Trigonal Bi2Sb4Te5Se from first principles

This crystal was built from Bi6Te5Se (P3m1; itself made from BiTe by substitution) by replacing 66.7% of the Bi by Sb in an ordered pattern.

Structure relaxed by PBE+D3(BJ) in the program Quantum ESPRESSO.

Computing times, on virtual CPUs of a shared server
Method | k-points | One run
PBE+D3(BJ) (Quantum ESPRESSO) | 7×7×1 | 4.6 min on 6 CPUs
r2SCAN+D3(BJ) (GPAW) | 7×7×1 | not given
HSE06+D3(BJ) (VASP) | 4×4×1 | not given
One run is the wall time to compute the 12-atom cell from scratch, at fixed geometry with those k-points, plus any analysis of its bands, orbitals and charges, which differs between methods.

The crystal is trigonal (P3m1). Its primitive cell in extended XYZ format, in Å:
12
Lattice="2.1531 -3.7292 0 2.1531 3.7292 0 0 0 23.3068" pbc="T T T"
Se 2.153 1.243 18.524
Te 2.153 1.243 1.168
Te 2.153 -1.243 21.925
Te 0 0 14.923
Te 0 0 8.454
Te 2.153 -1.243 4.821
Sb 2.153 1.243 6.74
Sb 0 0 20.235
Sb 0 0 2.859
Sb 2.153 1.243 12.564
Bi 2.153 -1.243 16.712
Bi 2.153 -1.243 10.916

Its PBE+D3(BJ) energy of mixing from Bi6Te5Se and Sb6Te5Se in the P3m1 structure is +8 meV/atom.

Property | PBE+D3(BJ)
Formation energy (eV/atom) | −0.155
Volume per atom (Å³) | 31.19

It has no band gap in PBE+D3(BJ).